Relaxed structures: Ba3Zn4Si4

In Ba3Zn4Si4, one Zn atom in 12 (4-fold site) was replaced by Al or Cd. All runs used one cell of 33 atoms, in which the atoms and the lattice relaxed.

Ba3Zn4Si4 (C2/m), relaxed in r2SCAN:
{"group": "C2/m", "cell": {"a": 6.487, "b": 25.023, "c": 4.376, "beta": 132.4}, "sites": [["Ba", "2a", 0, 0, 0], ["Ba", "4h", 0, 0.152, 0.5], ["Si", "4g", 0, 0.451, 0], ["Si", "4h", 0, 0.3033, 0.5], ["Zn", "4g", 0, 0.2525, 0], ["Zn", "4h", 0, 0.4035, 0.5]]}

Ba3Zn4Si4 (C2/m), relaxed in PBEsol:
{"group": "C2/m", "cell": {"a": 6.38, "b": 24.795, "c": 4.341, "beta": 132.87}, "sites": [["Ba", "2a", 0, 0, 0], ["Ba", "4h", 0, 0.1521, 0.5], ["Si", "4g", 0, 0.4509, 0], ["Si", "4h", 0, 0.3033, 0.5], ["Zn", "4g", 0, 0.2514, 0], ["Zn", "4h", 0, 0.4035, 0.5]]}

Ba3Zn4Si4 (C2/m), relaxed in r2SCAN+D3(BJ)-ATM:
{"group": "C2/m", "cell": {"a": 6.449, "b": 24.921, "c": 4.357, "beta": 132.49}, "sites": [["Ba", "2a", 0, 0, 0], ["Ba", "4h", 0, 0.1519, 0.5], ["Si", "4g", 0, 0.451, 0], ["Si", "4h", 0, 0.3033, 0.5], ["Zn", "4g", 0, 0.2522, 0], ["Zn", "4h", 0, 0.4035, 0.5]]}

Al substituting for Zn (4-fold site) in Ba3Zn4Si4 (C2/m), 1 in 12, relaxed in r2SCAN:
33
Lattice="4.3779 4.7837 0 8.7602 -4.7879 0 -2.1889 -2.3919 -12.5341" pbc="T T T"
Si 4.381 -4.786 -11.309
Si 8.76 -4.784 -11.307
Si 4.38 -0.005 -11.307
Zn 6.576 -4.762 -10.134
Zn 2.19 -0.001 -10.127
Zn 6.564 -0.027 -10.134
Ba 4.342 -2.402 -8.772
Ba 8.798 -2.387 -8.772
Ba 0.001 -2.393 -8.708
Si 6.573 -4.724 -7.607
Si 6.567 -0.066 -7.607
Si 2.19 -0.001 -7.606
Al 6.57 -2.395 -6.254
Zn 0.004 -0.001 -6.331
Zn 4.375 -0.001 -6.331
Zn 8.759 -0.003 -6.33
Zn 2.199 -2.36 -6.184
Zn 2.181 2.358 -6.184
Si 4.392 -2.4 -4.917
Si 8.747 -2.389 -4.917
Si 4.379 2.391 -4.927
Ba 2.19 -0.001 -3.791
Ba 6.568 0.025 -3.779
Ba 10.95 -0.03 -3.779
Zn 4.39 -2.394 -2.399
Zn 8.749 -2.395 -2.399
Zn 4.379 2.391 -2.41
Si 6.57 -2.395 -1.225
Si 2.188 2.388 -1.228
Si 6.569 2.394 -1.228
Ba 0.004 -0.001 0.001
Ba 4.376 -0.001 0.001
Ba 8.759 -0.003 -0.008

Al substituting for Zn (4-fold site) in Ba3Zn4Si4 (C2/m), 1 in 12, relaxed in PBEsol:
33
Lattice="4.3415 4.6772 0 8.6876 -4.6814 0 -2.1707 -2.3386 -12.4153" pbc="T T T"
Si 4.345 -4.68 -11.2
Si 8.688 -4.678 -11.2
Si 4.343 -0.005 -11.2
Zn 6.519 -4.665 -10.035
Zn 2.172 -0.001 -10.027
Zn 6.511 -0.017 -10.035
Ba 4.317 -2.344 -8.684
Ba 8.713 -2.339 -8.684
Ba 0.001 -2.339 -8.636
Si 6.517 -4.655 -7.54
Si 2.172 -0.001 -7.534
Si 6.514 -0.028 -7.54
Zn 2.175 -2.331 -6.168
Al 6.515 -2.341 -6.207
Zn 0.003 0 -6.241
Zn 4.34 -0.002 -6.241
Zn 8.686 -0.003 -6.237
Zn 2.168 2.33 -6.168
Si 4.342 -2.345 -4.868
Si 8.688 -2.338 -4.868
Si 4.342 2.338 -4.88
Ba 2.172 -0.001 -3.765
Ba 6.512 0.018 -3.74
Ba 10.86 -0.024 -3.74
Zn 4.351 -2.339 -2.377
Zn 8.68 -2.344 -2.377
Zn 4.342 2.338 -2.388
Si 6.515 -2.341 -1.213
Si 2.17 2.337 -1.216
Si 6.514 2.339 -1.216
Ba 0.003 -0.001 0
Ba 4.34 0 0
Ba 8.686 -0.003 -0.005

Al substituting for Zn (4-fold site) in Ba3Zn4Si4 (C2/m), 1 in 12, relaxed in r2SCAN+D3(BJ)-ATM:
33
Lattice="4.3593 4.7515 0 8.7229 -4.7556 0 -2.1796 -2.3758 -12.4836" pbc="T T T"
Ba -2.176 -2.377 -12.482
Ba 2.178 -2.376 -12.482
Si 4.362 -4.754 -11.262
Si 8.723 -4.752 -11.261
Si 4.361 -0.005 -11.261
Zn 6.548 -4.731 -10.091
Zn 2.18 -0.001 -10.085
Zn 6.536 -0.026 -10.091
Ba 0.001 -2.376 -8.678
Ba 4.324 -2.386 -8.739
Ba 8.759 -2.371 -8.739
Si 6.544 -4.699 -7.577
Si 6.539 -0.058 -7.577
Si 2.18 -0.001 -7.576
Zn 0.004 0.003 -6.301
Zn 4.357 -0.005 -6.301
Zn 8.721 -0.003 -6.297
Zn 2.188 -2.351 -6.168
Al 6.542 -2.378 -6.232
Zn 2.173 2.35 -6.168
Si 4.372 -2.385 -4.898
Si 8.712 -2.372 -4.898
Si 4.36 2.375 -4.908
Ba 2.18 -0.001 -3.775
Ba 6.539 0.023 -3.759
Ba 10.904 -0.028 -3.759
Zn 4.37 -2.376 -2.391
Zn 8.713 -2.38 -2.391
Zn 4.36 2.375 -2.399
Si 6.542 -2.378 -1.22
Si 2.179 2.372 -1.223
Si 6.541 2.378 -1.223
Ba 8.721 -0.003 -0.008

Cd substituting for Zn (4-fold site) in Ba3Zn4Si4 (C2/m), 1 in 12, relaxed in r2SCAN:
33
Lattice="4.3878 4.8046 0 8.7772 -4.8061 0 -2.1939 -2.4023 -12.5749" pbc="T T T"
Ba 6.583 -2.403 -12.571
Si 4.389 -4.806 -11.351
Si 0.005 0 -11.346
Si 4.383 0 -11.346
Zn 6.584 -4.81 -10.166
Zn 2.194 0 -10.151
Zn 6.582 0.003 -10.166
Ba 0 -2.403 -8.773
Ba 4.364 -2.392 -8.791
Ba 8.801 -2.414 -8.791
Si 6.582 -4.881 -7.662
Si 6.583 0.075 -7.662
Si 2.194 0 -7.632
Zn 0.003 -0.02 -6.358
Zn 4.386 0.02 -6.358
Zn 8.777 -0.001 -6.357
Cd 6.583 -2.403 -6.251
Zn 2.175 -2.394 -6.228
Zn 2.213 2.393 -6.228
Si 4.305 -2.406 -4.89
Si 8.861 -2.401 -4.89
Si 4.388 2.402 -4.938
Ba 2.194 0 -3.812
Ba 6.574 0.01 -3.795
Ba 10.98 -0.012 -3.795
Zn 4.381 -2.405 -2.4
Zn 8.785 -2.402 -2.4
Zn 4.388 2.402 -2.42
Si 6.583 -2.403 -1.228
Si 2.199 2.404 -1.22
Si 6.577 2.4 -1.22
Ba 0.003 -0.001 -0.001
Ba 4.385 0 -0.001

Cd substituting for Zn (4-fold site) in Ba3Zn4Si4 (C2/m), 1 in 12, relaxed in PBEsol:
33
Lattice="4.3532 4.6905 0 8.7086 -4.6925 0 -2.1766 -2.3453 -12.4618" pbc="T T T"
Ba 6.531 -2.347 -12.457
Si 4.355 -4.692 -11.248
Si 0.004 -0.002 -11.243
Si 4.35 0.001 -11.243
Zn 6.533 -4.699 -10.075
Zn 2.177 0 -10.061
Zn 6.53 0.006 -10.075
Ba 8.73 -2.357 -8.712
Ba 0 -2.346 -8.689
Ba 4.332 -2.336 -8.712
Si 6.53 -4.769 -7.594
Si 2.177 0 -7.562
Si 6.533 0.075 -7.594
Zn 0.002 -0.008 -6.272
Zn 4.352 0.007 -6.272
Zn 8.708 -0.001 -6.269
Zn 2.159 -2.335 -6.199
Cd 6.531 -2.347 -6.209
Zn 2.195 2.335 -6.199
Si 4.354 2.345 -4.896
Si 4.273 -2.348 -4.85
Si 8.79 -2.345 -4.85
Ba 2.177 0 -3.779
Ba 6.522 0.012 -3.76
Ba 10.894 -0.015 -3.76
Zn 4.349 -2.347 -2.38
Zn 8.714 -2.346 -2.38
Zn 4.354 2.345 -2.4
Si 6.531 -2.347 -1.219
Si 2.181 2.346 -1.212
Si 6.527 2.344 -1.212
Ba 0.002 -0.002 -0.002
Ba 4.352 0.001 -0.002

Cd substituting for Zn (4-fold site) in Ba3Zn4Si4 (C2/m), 1 in 12, relaxed in r2SCAN+D3(BJ)-ATM:
33
Lattice="4.37 4.7701 0 8.7409 -4.771 0 -2.185 -2.3851 -12.5257" pbc="T T T"
Ba 6.556 -2.386 -12.522
Si 4.371 -4.771 -11.306
Si 0.005 0 -11.301
Si 4.366 0 -11.301
Zn 6.557 -4.776 -10.126
Zn 2.185 0 -10.112
Zn 6.554 0.004 -10.126
Ba 4.347 -2.375 -8.761
Ba 8.764 -2.396 -8.761
Ba 0 -2.385 -8.741
Si 6.554 -4.847 -7.632
Si 2.185 0 -7.603
Si 6.557 0.076 -7.632
Zn 0.003 -0.016 -6.327
Zn 4.367 0.016 -6.327
Zn 8.741 -0.001 -6.323
Zn 2.165 -2.38 -6.209
Cd 6.556 -2.386 -6.23
Zn 2.205 2.379 -6.209
Si 4.286 -2.389 -4.872
Si 8.825 -2.382 -4.872
Si 4.37 2.385 -4.919
Ba 2.185 0 -3.794
Ba 6.546 0.01 -3.775
Ba 10.935 -0.011 -3.775
Zn 4.363 -2.388 -2.392
Zn 8.748 -2.384 -2.392
Zn 4.37 2.385 -2.411
Si 6.556 -2.386 -1.224
Si 2.19 2.386 -1.216
Si 6.55 2.384 -1.216
Ba 0.003 -0.001 -0.002
Ba 4.368 0 -0.002
